Relaxed structures: SrAl2Si2

Films of SrAl2Si2 with (11-20) faces were cut to different thicknesses. Each has the bulk's composition, and bare surfaces. Indices refer to the conventional cell of the ordered crystal (P-3m1). The in-plane lattice was held at the bulk's, and all atoms relaxed.

The (11-20) surface of SrAl2Si2 (P-3m1), 6.3 Å film, relaxed in PBEsol (VASP):
15
Lattice="7.3285 0 0 0 7.2359 0 0 0 17.1776" pbc="T T F"
Si 5.237 1.264 6.342
Si 2.092 5.972 6.342
Sr 0 3.618 6.403
Al 2.837 1.049 6.782
Al 4.492 6.187 6.782
Sr 0 0 8.589
Al 4.644 2.285 8.589
Si 1.95 2.537 8.589
Si 5.378 4.699 8.589
Al 2.684 4.951 8.589
Al 2.837 1.049 10.395
Al 4.492 6.187 10.395
Si 5.237 1.264 10.835
Sr 0 3.618 10.774
Si 2.092 5.972 10.835

The (11-20) surface of SrAl2Si2 (P-3m1), 8.4 Å film, relaxed in PBEsol (VASP):
20
Lattice="7.3285 0 0 0 7.2359 0 0 0 19.2665" pbc="T T F"
Si 5.233 1.264 6.37
Si 2.096 5.972 6.37
Sr 0 3.618 6.504
Al 2.841 1.056 6.783
Al 4.487 6.18 6.783
Sr 0 0 8.433
Al 4.592 2.377 8.574
Si 1.969 2.47 8.616
Si 5.36 4.766 8.616
Al 2.737 4.859 8.574
Si 5.36 1.148 10.651
Al 2.737 1.241 10.692
Al 4.592 5.995 10.692
Si 1.969 6.088 10.651
Sr 0 3.618 10.833
Al 4.487 2.562 12.484
Al 2.841 4.674 12.484
Sr 0 0 12.763
Si 2.096 2.354 12.896
Si 5.233 4.882 12.896

The (11-20) surface of SrAl2Si2 (P-3m1), 10.4 Å film, relaxed in PBEsol (VASP):
25
Lattice="7.3285 0 0 0 7.2359 0 0 0 21.3553" pbc="T T F"
Si 5.244 1.259 6.354
Si 2.085 5.977 6.354
Sr 0 3.618 6.463
Al 2.848 1.056 6.757
Al 4.481 6.18 6.757
Sr 0 0 8.475
Al 4.603 2.352 8.562
Si 1.984 2.472 8.593
Si 5.345 4.764 8.593
Al 2.725 4.884 8.562
Al 2.741 1.205 10.678
Si 5.315 1.198 10.678
Sr 0 3.618 10.678
Si 2.014 6.038 10.678
Al 4.588 6.031 10.678
Al 4.603 2.352 12.793
Si 1.984 2.472 12.762
Si 5.345 4.764 12.762
Al 2.725 4.884 12.793
Sr 0 0 12.881
Al 2.848 1.056 14.598
Al 4.481 6.18 14.598
Sr 0 3.618 14.893
Si 5.244 1.259 15.001
Si 2.085 5.977 15.001

The (11-20) surface of SrAl2Si2 (P-3m1), 12.5 Å film, relaxed in PBEsol (VASP):
30
Lattice="7.3285 0 0 0 7.2359 0 0 0 23.4441" pbc="T T F"
Si 5.239 1.264 6.376
Si 2.09 5.972 6.376
Sr 0 3.618 6.467
Al 2.842 1.056 6.768
Al 4.487 6.18 6.768
Sr 0 0 8.464
Al 4.586 2.374 8.572
Si 1.966 2.467 8.593
Si 5.362 4.768 8.593
Al 2.743 4.862 8.572
Al 2.736 1.211 10.669
Si 5.311 1.202 10.673
Sr 0 3.618 10.72
Si 2.018 6.034 10.673
Al 4.592 6.025 10.669
Sr 0 0 12.724
Si 2.018 2.416 12.771
Al 4.592 2.407 12.775
Al 2.736 4.829 12.775
Si 5.311 4.82 12.771
Al 2.743 1.244 14.872
Si 5.362 1.15 14.851
Al 4.586 5.992 14.872
Si 1.966 6.085 14.851
Sr 0 3.618 14.98
Al 4.487 2.562 16.676
Al 2.842 4.674 16.676
Sr 0 0 16.977
Si 2.09 2.354 17.068
Si 5.239 4.882 17.068
